Relaxed structures: PtSnNb2S8

One point defect at a time was put into a sheet of PtSnNb2S8: S vacancy (site 1 of 8); Pt-on-Nb antisite (site 2 of 2). The perfect cell has 36 atoms. Its lattice was held, and the atoms relaxed.

A sheet of PtSnNb2S8, relaxed in r2SCAN:
36
Lattice="12.2993 0 0 0 10.5459 0 0 0 16.2071" pbc="T T F"
S 11.297 1.758 6.542
S 11.297 5.273 6.542
S 11.297 8.788 6.542
S 8.312 0 6.775
S 4.978 1.758 6.772
S 8.312 3.515 6.775
S 4.978 5.273 6.772
S 8.312 7.031 6.775
S 4.978 8.788 6.772
S 2.048 0 6.853
S 2.048 3.515 6.853
S 2.048 7.031 6.853
Nb 12.093 0 8.04
Nb 12.093 3.515 8.04
Nb 12.093 7.031 8.04
Sn 6.16 0 8.174
Pt 3.03 1.758 8.154
Nb 9.424 1.758 8.202
Sn 6.16 3.515 8.174
Pt 3.03 5.273 8.154
Nb 9.424 5.273 8.202
Sn 6.16 7.031 8.174
Pt 3.03 8.788 8.154
Nb 9.424 8.788 8.202
S 0.996 1.758 9.409
S 0.996 5.273 9.409
S 0.996 8.788 9.409
S 3.94 0 9.483
S 3.94 3.515 9.483
S 3.94 7.031 9.483
S 7.352 1.758 9.617
S 7.352 5.273 9.617
S 7.352 8.788 9.617
S 10.316 0 9.706
S 10.316 3.515 9.706
S 10.316 7.031 9.706

A sheet of PtSnNb2S8, relaxed in PBEsol:
36
Lattice="12.2194 0 0 0 10.4134 0 0 0 16.2071" pbc="T T F"
S 11.217 1.736 6.516
S 11.217 5.207 6.516
S 11.217 8.678 6.516
S 8.269 0 6.773
S 4.93 1.736 6.779
S 8.269 3.471 6.773
S 4.93 5.207 6.779
S 8.269 6.942 6.773
S 4.93 8.678 6.779
S 2.018 0 6.863
S 2.018 3.471 6.863
S 2.018 6.942 6.863
Nb 11.994 0 8.025
Nb 11.994 3.471 8.025
Nb 11.994 6.942 8.025
Sn 6.131 0 8.186
Pt 3.005 1.736 8.161
Nb 9.378 1.736 8.195
Sn 6.131 3.471 8.186
Pt 3.005 5.207 8.161
Nb 9.378 5.207 8.195
Sn 6.131 6.942 8.186
Pt 3.005 8.678 8.161
Nb 9.378 8.678 8.195
S 0.974 1.736 9.395
S 0.974 5.207 9.395
S 0.974 8.678 9.395
S 3.906 0 9.489
S 3.906 3.471 9.489
S 3.906 6.942 9.489
S 7.35 1.736 9.633
S 7.35 5.207 9.633
S 7.35 8.678 9.633
S 10.255 0 9.71
S 10.255 3.471 9.71
S 10.255 6.942 9.71

A neutral S vacancy (site 1 of 8) in a sheet of PtSnNb2S8, 36-atom cell, relaxed in r2SCAN:
35
Lattice="12.2993 0 0 0 10.5459 0 0 0 16.2071" pbc="T T F"
S 11.338 5.273 6.381
S 8.205 3.642 6.541
S 8.205 6.904 6.541
S 2.345 0 6.563
S 11.305 1.623 6.842
S 5.013 1.77 6.813
S 4.912 5.273 6.774
S 5.013 8.775 6.813
S 11.305 8.922 6.842
S 2 3.522 6.878
S 2 7.024 6.878
S 8.41 0 6.999
Nb 0.531 0 7.947
Nb 9.258 2.205 7.978
Nb 9.258 8.34 7.978
Pt 3.018 1.747 8.13
Nb 11.981 3.656 8.101
Nb 9.496 5.273 8.074
Nb 11.981 6.89 8.101
Pt 3.018 8.799 8.13
Sn 6.102 3.549 8.22
Pt 2.97 5.273 8.186
Sn 6.102 6.997 8.22
Sn 6.244 0 8.27
S 3.98 0 9.49
S 0.995 1.78 9.466
S 3.864 3.489 9.5
S 0.969 5.273 9.488
S 7.289 5.273 9.547
S 3.864 7.057 9.5
S 0.995 8.766 9.466
S 7.389 1.826 9.639
S 7.389 8.72 9.639
S 10.233 3.565 9.755
S 10.233 6.981 9.755

A neutral S vacancy (site 1 of 8) in a sheet of PtSnNb2S8, 36-atom cell, relaxed in PBEsol:
35
Lattice="12.2194 0 0 0 10.4134 0 0 0 16.2071" pbc="T T F"
S 11.249 5.207 6.397
S 2.351 0 6.554
S 8.158 3.605 6.555
S 8.158 6.808 6.555
S 11.234 1.593 6.803
S 4.962 1.746 6.813
S 4.86 5.207 6.787
S 4.962 8.667 6.813
S 11.234 8.82 6.803
S 1.965 3.482 6.888
S 1.965 6.932 6.888
S 8.365 0 6.988
Nb 0.527 0 7.926
Nb 9.213 2.157 7.975
Nb 9.213 8.257 7.975
Pt 2.981 1.717 8.13
Nb 11.901 3.593 8.087
Nb 9.422 5.207 8.093
Nb 11.901 6.82 8.087
Pt 2.981 8.696 8.13
Sn 6.074 3.5 8.233
Pt 2.944 5.207 8.2
Sn 6.074 6.914 8.233
Sn 6.202 0 8.272
S 3.937 0 9.493
S 0.974 1.767 9.459
S 3.823 3.44 9.508
S 0.943 5.207 9.487
S 3.823 6.974 9.508
S 0.974 8.646 9.459
S 7.396 1.79 9.646
S 7.3 5.207 9.564
S 7.396 8.624 9.646
S 10.169 3.521 9.746
S 10.169 6.893 9.746

A neutral Pt-on-Nb antisite (site 2 of 2) in a sheet of PtSnNb2S8, 36-atom cell, relaxed in r2SCAN:
36
Lattice="12.2993 0 0 0 10.5459 0 0 0 16.2071" pbc="T T F"
S 11.273 1.758 6.531
S 11.31 5.245 6.502
S 11.31 8.816 6.502
S 8.23 7.031 6.696
S 8.386 0.044 6.831
S 4.993 1.758 6.803
S 8.386 3.472 6.831
S 4.984 5.285 6.796
S 4.984 8.776 6.796
S 2.045 3.522 6.869
S 2.031 7.031 6.891
S 2.045 10.539 6.869
Nb 12.002 7.031 8.036
Pt 9.41 1.758 8.144
Nb 12.076 3.532 8.064
Nb 9.455 5.473 8.146
Nb 9.455 8.588 8.146
Nb 12.076 10.529 8.064
Pt 3.04 1.758 8.152
Sn 6.206 3.536 8.182
Pt 3.024 5.271 8.173
Pt 3.024 8.79 8.173
Sn 6.206 10.525 8.182
Sn 6.118 7.031 8.255
S 0.971 1.758 9.392
S 0.974 5.258 9.404
S 0.974 8.803 9.404
S 3.97 0.021 9.489
S 3.97 3.494 9.489
S 3.895 7.031 9.519
S 7.489 1.758 9.562
S 10.29 3.534 9.623
S 7.344 5.288 9.623
S 7.344 8.773 9.623
S 10.29 10.527 9.623
S 10.256 7.031 9.795

A neutral Pt-on-Nb antisite (site 2 of 2) in a sheet of PtSnNb2S8, 36-atom cell, relaxed in PBEsol:
36
Lattice="12.2194 0 0 0 10.4134 0 0 0 16.2071" pbc="T T F"
S 11.187 1.736 6.492
S 11.216 5.202 6.489
S 11.216 8.682 6.489
S 8.177 6.942 6.668
S 8.362 0.031 6.842
S 4.941 1.736 6.807
S 8.362 3.44 6.842
S 4.944 5.214 6.798
S 4.944 8.67 6.798
S 1.995 3.48 6.887
S 2.019 6.942 6.892
S 1.995 10.405 6.887
Nb 11.932 3.487 8.043
Nb 11.959 6.942 8.038
Nb 11.932 10.398 8.043
Nb 9.379 5.419 8.147
Nb 9.379 8.466 8.147
Pt 3.001 1.736 8.156
Pt 9.399 1.736 8.151
Sn 6.176 3.486 8.188
Pt 3.005 5.199 8.177
Pt 3.005 8.686 8.177
Sn 6.176 10.398 8.188
Sn 6.095 6.942 8.252
S 0.934 1.736 9.362
S 0.964 5.181 9.387
S 0.964 8.704 9.387
S 3.934 0.024 9.491
S 3.934 3.448 9.491
S 3.874 6.942 9.518
S 7.49 1.736 9.575
S 10.211 3.507 9.649
S 7.348 5.228 9.64
S 7.348 8.657 9.64
S 10.211 10.378 9.649
S 10.27 6.942 9.792
